Trigonal In3AlGa2As3Sb3 from first principles

This crystal was modelled from InGaAsSb (P3m1; itself made from GaSb by substitution) by replacing 33.3% of the Ga by Al in an ordered pattern.

The geometry is from PBEsol (VASP, 450 eV cutoff) under symmetry constraints. Single-point runs followed with r2SCAN (VASP). Values from the machine-learned potential PET-OMat-S follow a separate relaxation.

Computing times, on virtual CPUs of a shared server
Method | k-points | One run
PBEsol (VASP) | 4×5×5 | 2.6 min on 4 CPUs
r2SCAN (VASP) | 4×5×5 | 5.5 min on 6 CPUs
PET-OMat-S | n/a | under 1 s on 1 CPU
One run is the wall time to compute the 12-atom cell from scratch, at fixed geometry with those k-points, plus any analysis of its bands, orbitals and charges, which differs between methods.

The density of states is a broadened average over interpolated bands, and can be 20% or more from the value at the Fermi level itself.

data_In3AlGa2As3Sb3
_symmetry_space_group_name_H-M 'P31m'
_symmetry_Int_Tables_number 157
_cell_length_a 7.436
_cell_length_b 7.436
_cell_length_c 7.146
_cell_angle_alpha 90
_cell_angle_beta 90
_cell_angle_gamma 120
loop_
_atom_site_label
_atom_site_fract_x
_atom_site_fract_y
_atom_site_fract_z
Al1 0 0 0.4824
Ga1 0.3333 0.6667 0.4862
As1 0 0.6662 0.3885
In1 0 0.6671 0.0196
Sb1 0 0 0.8556
Sb2 0.3333 0.6667 0.8574

Method | Formation energy (eV/atom) | Volume per atom (Å³) | Bulk modulus (GPa) | Density of states within 0.4 eV of E_F (states/eV per atom)
PBEsol | −0.092 | 28.52 | n/a | 0.13
PET-OMat-S | −0.132 | 30.05 | 43 | n/a
r2SCAN | n/a | n/a | n/a | 0.08

It has no band gap in PBEsol.

At 0 K, PET-OMat-S finds no imaginary vibration at the zone centre.